Tetragonal Nb8V from first principles

The starting structure is a calculated one from the Alexandria database (agm003300264).

How was it computed?
Our DFT code relaxed the cell in r2SCAN, with our DFT code's soft PAW datasets, plane waves to 500 eV, Gaussian smearing of 0.1 eV. A copy was also relaxed with PBEsol (our DFT code), the machine-learned potential SevenNet-0 and the hybrid HSE06 (our DFT code).

Computing times, on virtual CPUs of a shared AMD EPYC server
Method | k-points | One run
r2SCAN (our DFT code) | 10×10×10 | 66 s on 2 CPUs
r2SCAN (VASP) | 10×10×10 | not given
PBEsol (our DFT code) | 10×10×10 | 74 s on 1 CPU
r2SCAN+SOC (our DFT code) | 10×10×10 | 82 s on 4 CPUs
HSE06 (our DFT code) | 10×10×10 | 69 s on 16 CPUs
SevenNet-0 | n/a | under 1 s on 1 CPU
One run is the wall time to compute the 9-atom cell from scratch, at fixed geometry with those k-points, plus any analysis of its bands, orbitals and charges, which differs between methods.

HSE06 tends to make a metal's bands too wide and its moments too large, so a GGA is often nearer to measurement. The density of states is a broadened average over interpolated bands, and can be 20% or more from the value at the Fermi level itself.

What does the calculation predict?
Method | Formation energy (eV/atom) | Bulk modulus (GPa) | Density of states within 0.4 eV of E_F (states/eV per atom) | Shear modulus (GPa)
r2SCAN | 0.019 | n/a | 1.39 | n/a
PBEsol | 0.017 | 182 | 1.40 | 30
SevenNet-0 | 0.030 | 175 | n/a | 13
HSE06 | 0.026 | n/a | 1.17 | n/a

What is known of its stability?
At 0 K, PBEsol finds no imaginary vibration at the zone centre.

Where are the atoms?
The crystal is tetragonal (I4/mmm). Its primitive cell in extended XYZ format, in Å:
9
Lattice="0 0 3.2696 4.9105 4.9105 1.6348 -4.9105 4.9105 1.6348" pbc="T T T"
V 0 0 0
Nb 3.323 3.323 3.27
Nb 1.588 1.588 1.635
Nb -3.323 3.323 3.27
Nb -1.588 1.588 1.635
Nb -1.667 4.911 1.635
Nb 1.667 4.911 1.635
Nb 0 3.244 3.27
Nb 0 6.577 3.27